Relaxed structures: Zn3CdSe4

In Zn3CdSe4, one Cd atom in 4 was replaced by Mg, Cu or In. All runs used one cell of 32 atoms, in which the atoms and the lattice relaxed.

Mg substituting for Cd in Zn3CdSe4 (P-43m), 1 in 4, relaxed in PBE (VASP):
{"group": "I-43m", "cell": {"a": 11.686}, "sites": [["Cd", "6b", 0, 0, 0.5], ["Mg", "2a", 0, 0, 0], ["Se", "8c", 0.1271, 0.1271, 0.1271], ["Se", "24g", 0.1304, 0.3689, 0.3689], ["Zn", "24g", 0.0001, 0.2491, 0.2491]]}

Cu substituting for Cd in Zn3CdSe4 (P-43m), 1 in 4, relaxed in PBE (VASP):
{"group": "I-43m", "cell": {"a": 11.623}, "sites": [["Cd", "6b", 0, 0, 0.5], ["Cu", "2a", 0, 0, 0], ["Se", "8c", 0.1208, 0.1208, 0.1208], ["Se", "24g", 0.1305, 0.3681, 0.3681], ["Zn", "24g", 0.0011, 0.2464, 0.2464]]}

In substituting for Cd in Zn3CdSe4 (P-43m), 1 in 4, relaxed in PBE (VASP):
{"group": "I-43m", "cell": {"a": 11.773}, "sites": [["Cd", "6b", 0, 0, 0.5], ["In", "2a", 0, 0, 0], ["Se", "8c", 0.131, 0.131, 0.131], ["Se", "24g", 0.1302, 0.3692, 0.3692], ["Zn", "24g", 0.002, 0.2514, 0.7486]]}
